Relaxed structures: Sr2AgBi

Films of Sr2AgBi with (110) faces were cut to different thicknesses. Each has the bulk's composition, and bare surfaces. The in-plane lattice was held at the bulk's, and all atoms relaxed.

Sr2AgBi (Fm-3m), relaxed in r2SCAN+D4 (our DFT code):
{"group": "Fm-3m", "cell": {"a": 7.999}, "sites": [["Ag", "4a", 0, 0, 0], ["Bi", "4b", 0, 0, 0.5], ["Sr", "8c", 0.25, 0.25, 0.25]]}

Sr2AgBi (Fm-3m), relaxed in PBEsol+D3(BJ) (SIESTA):
{"group": "Fm-3m", "cell": {"a": 7.782}, "sites": [["Ag", "4a", 0, 0, 0], ["Bi", "4b", 0, 0, 0.5], ["Sr", "8c", 0.25, 0.25, 0.25]]}

The (110) surface of Sr2AgBi (Fm-3m), 5.6 Å film, relaxed in r2SCAN (our DFT code):
8
Lattice="5.6782 0 0 0 8.0301 0 0 0 15.7987" pbc="T T F"
Bi 2.839 0 6.496
Sr 0 1.97 6.528
Sr 0 6.06 6.528
Ag 2.839 4.015 6.631
Ag 0 0 9.167
Sr 2.839 2.045 9.27
Bi 0 4.015 9.303
Sr 2.839 5.985 9.27

The (110) surface of Sr2AgBi (Fm-3m), 5.6 Å film, relaxed in PBEsol (our DFT code):
8
Lattice="5.5974 0 0 0 7.916 0 0 0 15.7987" pbc="T T F"
Bi 2.799 0 6.505
Sr 0 1.963 6.518
Sr 0 5.953 6.518
Ag 2.799 3.958 6.754
Ag 0 0 9.044
Sr 2.799 1.995 9.281
Bi 0 3.958 9.293
Sr 2.799 5.921 9.281

The (110) surface of Sr2AgBi (Fm-3m), 5.6 Å film, relaxed in r2SCAN+D4 (our DFT code):
8
Lattice="5.6562 0 0 0 7.9991 0 0 0 15.7987" pbc="T T F"
Bi 2.828 0 6.496
Sr 0 1.967 6.521
Sr 0 6.032 6.521
Ag 2.828 4 6.641
Ag 0 0 9.158
Sr 2.828 2.033 9.278
Bi 0 4 9.303
Sr 2.828 5.966 9.278

The (110) surface of Sr2AgBi (Fm-3m), 5.6 Å film, relaxed in PBEsol+D3(BJ) (SIESTA):
8
Lattice="5.5031 0 0 0 7.7826 0 0 0 15.7987" pbc="T T F"
Bi 2.752 0 6.481
Sr 0 1.953 6.5
Sr 0 5.83 6.5
Ag 2.752 3.891 6.743
Ag 0 0 9.056
Sr 2.752 1.938 9.298
Bi 0 3.891 9.318
Sr 2.752 5.844 9.298

The (110) surface of Sr2AgBi (Fm-3m), 8.4 Å film, relaxed in r2SCAN (our DFT code):
12
Lattice="5.6782 0 0 0 8.0301 0 0 0 18.5974" pbc="T T F"
Bi 2.839 0 6.411
Sr 0 1.958 6.509
Sr 0 6.072 6.509
Ag 2.839 4.015 6.67
Ag 0 0 9.299
Sr 2.839 1.964 9.299
Bi 0 4.015 9.299
Sr 2.839 6.067 9.299
Ag 2.839 4.015 11.927
Sr 0 1.958 12.088
Sr 0 6.072 12.088
Bi 2.839 0 12.186

The (110) surface of Sr2AgBi (Fm-3m), 8.4 Å film, relaxed in PBEsol (our DFT code):
12
Lattice="5.5974 0 0 0 7.916 0 0 0 18.5974" pbc="T T F"
Bi 2.799 0 6.43
Sr 0 1.944 6.537
Sr 0 5.972 6.537
Ag 2.799 3.958 6.768
Ag 0 0 9.299
Sr 2.799 1.923 9.299
Bi 0 3.958 9.299
Sr 2.799 5.993 9.299
Ag 2.799 3.958 11.83
Sr 0 1.944 12.06
Sr 0 5.972 12.06
Bi 2.799 0 12.167

The (110) surface of Sr2AgBi (Fm-3m), 8.4 Å film, relaxed in r2SCAN+D4 (our DFT code):
12
Lattice="5.6562 0 0 0 7.9991 0 0 0 18.5974" pbc="T T F"
Bi 2.828 0 6.413
Sr 0 1.954 6.508
Sr 0 6.045 6.508
Ag 2.828 4 6.684
Ag 0 0 9.299
Sr 2.828 1.953 9.299
Bi 0 4 9.299
Sr 2.828 6.046 9.299
Ag 2.828 4 11.913
Sr 0 1.954 12.09
Sr 0 6.045 12.09
Bi 2.828 0 12.185

The (110) surface of Sr2AgBi (Fm-3m), 8.4 Å film, relaxed in PBEsol+D3(BJ) (SIESTA):
12
Lattice="5.5031 0 0 0 7.7826 0 0 0 18.5974" pbc="T T F"
Bi 2.752 0 6.422
Sr 0 1.928 6.528
Sr 0 5.854 6.528
Ag 2.752 3.891 6.768
Ag 0 0 9.299
Sr 2.752 1.876 9.299
Bi 0 3.891 9.299
Sr 2.752 5.906 9.299
Ag 2.752 3.891 11.829
Sr 0 1.928 12.07
Sr 0 5.854 12.07
Bi 2.752 0 12.175

The (110) surface of Sr2AgBi (Fm-3m), 11.2 Å film, relaxed in r2SCAN (our DFT code):
16
Lattice="5.6782 0 0 0 8.0301 0 0 0 21.3961" pbc="T T F"
Bi 2.839 0 6.432
Sr 0 1.956 6.488
Sr 0 6.074 6.488
Ag 2.839 4.015 6.628
Bi 0 4.015 9.248
Ag 0 0 9.263
Sr 2.839 1.99 9.29
Sr 2.839 6.04 9.29
Bi 2.839 0 12.148
Sr 0 2.025 12.106
Ag 2.839 4.015 12.133
Sr 0 6.005 12.106
Ag 0 0 14.768
Sr 2.839 2.059 14.908
Sr 2.839 5.972 14.908
Bi 0 4.015 14.964

The (110) surface of Sr2AgBi (Fm-3m), 11.2 Å film, relaxed in PBEsol (our DFT code):
16
Lattice="5.5974 0 0 0 7.916 0 0 0 21.3961" pbc="T T F"
Bi 2.799 0 6.48
Sr 0 1.938 6.533
Sr 0 5.978 6.533
Ag 2.799 3.958 6.759
Ag 0 0 9.262
Sr 2.799 1.958 9.32
Bi 0 3.958 9.262
Sr 2.799 5.958 9.32
Bi 2.799 0 12.134
Sr 0 2 12.076
Ag 2.799 3.958 12.134
Sr 0 5.916 12.076
Ag 0 0 14.637
Sr 2.799 2.02 14.863
Bi 0 3.958 14.916
Sr 2.799 5.896 14.863

The (110) surface of Sr2AgBi (Fm-3m), 11.2 Å film, relaxed in r2SCAN+D4 (our DFT code):
16
Lattice="5.6562 0 0 0 7.9991 0 0 0 21.3961" pbc="T T F"
Bi 2.828 0 6.44
Sr 0 1.952 6.491
Sr 0 6.047 6.491
Ag 2.828 4 6.648
Ag 0 0 9.271
Sr 2.828 1.981 9.296
Bi 0 4 9.252
Sr 2.828 6.018 9.296
Bi 2.828 0 12.145
Sr 0 2.018 12.101
Ag 2.828 4 12.125
Sr 0 5.981 12.101
Ag 0 0 14.748
Sr 2.828 2.047 14.905
Sr 2.828 5.952 14.905
Bi 0 4 14.956

The (110) surface of Sr2AgBi (Fm-3m), 11.2 Å film, relaxed in PBEsol+D3(BJ) (SIESTA):
16
Lattice="5.5031 0 0 0 7.7826 0 0 0 21.3961" pbc="T T F"
Bi 2.752 0 6.478
Sr 0 1.92 6.543
Sr 0 5.862 6.543
Ag 2.752 3.891 6.774
Ag 0 0 9.307
Sr 2.752 1.913 9.331
Bi 0 3.891 9.284
Sr 2.752 5.87 9.331
Bi 2.752 0 12.112
Sr 0 1.978 12.065
Ag 2.752 3.891 12.089
Sr 0 5.804 12.065
Ag 0 0 14.622
Sr 2.752 1.971 14.853
Bi 0 3.891 14.919
Sr 2.752 5.812 14.853

The (110) surface of Sr2AgBi (Fm-3m), 14.0 Å film, relaxed in r2SCAN (our DFT code):
20
Lattice="5.6782 0 0 0 8.0301 0 0 0 24.1949" pbc="T T F"
Bi 2.839 0 6.404
Sr 0 1.957 6.474
Sr 0 6.073 6.474
Ag 2.839 4.015 6.602
Ag 0 0 9.244
Sr 2.839 1.99 9.263
Bi 0 4.015 9.252
Sr 2.839 6.04 9.263
Bi 2.839 0 12.097
Sr 0 2.009 12.097
Ag 2.839 4.015 12.097
Sr 0 6.021 12.097
Sr 2.839 1.99 14.932
Bi 0 4.015 14.943
Sr 2.839 6.04 14.932
Ag 0 0 14.951
Ag 2.839 4.015 17.593
Sr 0 1.957 17.721
Sr 0 6.073 17.721
Bi 2.839 0 17.791

The (110) surface of Sr2AgBi (Fm-3m), 14.0 Å film, relaxed in PBEsol (our DFT code):
20
Lattice="5.5974 0 0 0 7.916 0 0 0 24.1949" pbc="T T F"
Bi 2.799 0 6.463
Sr 0 1.941 6.54
Sr 0 5.975 6.54
Ag 2.799 3.958 6.751
Ag 0 0 9.268
Sr 2.799 1.955 9.308
Bi 0 3.958 9.294
Sr 2.799 5.961 9.308
Bi 2.799 0 12.097
Sr 0 1.98 12.097
Ag 2.799 3.958 12.097
Sr 0 5.936 12.097
Ag 0 0 14.927
Sr 2.799 1.955 14.887
Bi 0 3.958 14.901
Sr 2.799 5.961 14.887
Ag 2.799 3.958 17.444
Bi 2.799 0 17.732
Sr 0 1.941 17.655
Sr 0 5.975 17.655

The (110) surface of Sr2AgBi (Fm-3m), 14.0 Å film, relaxed in r2SCAN+D4 (our DFT code):
20
Lattice="5.6562 0 0 0 7.9991 0 0 0 24.1949" pbc="T T F"
Bi 2.828 0 6.416
Sr 0 1.953 6.483
Sr 0 6.046 6.483
Ag 2.828 4 6.626
Ag 0 0 9.258
Sr 2.828 1.981 9.273
Bi 0 4 9.262
Sr 2.828 6.018 9.273
Bi 2.828 0 12.097
Sr 0 2.002 12.097
Ag 2.828 4 12.097
Sr 0 5.997 12.097
Ag 0 0 14.937
Sr 2.828 1.981 14.922
Bi 0 4 14.933
Sr 2.828 6.018 14.922
Ag 2.828 4 17.569
Sr 0 1.953 17.712
Sr 0 6.046 17.712
Bi 2.828 0 17.779

The (110) surface of Sr2AgBi (Fm-3m), 14.0 Å film, relaxed in PBEsol+D3(BJ) (SIESTA):
20
Lattice="5.5031 0 0 0 7.7826 0 0 0 24.1949" pbc="T T F"
Bi 2.752 0 6.492
Sr 0 1.924 6.574
Sr 0 5.859 6.574
Ag 2.752 3.891 6.79
Ag 0 0 9.326
Sr 2.752 1.914 9.343
Bi 0 3.891 9.332
Sr 2.752 5.869 9.343
Bi 2.752 0 12.097
Sr 0 1.951 12.097
Ag 2.752 3.891 12.097
Sr 0 5.832 12.097
Ag 0 0 14.869
Sr 2.752 1.914 14.852
Bi 0 3.891 14.863
Sr 2.752 5.869 14.852
Ag 2.752 3.891 17.405
Sr 0 1.924 17.62
Sr 0 5.859 17.62
Bi 2.752 0 17.703
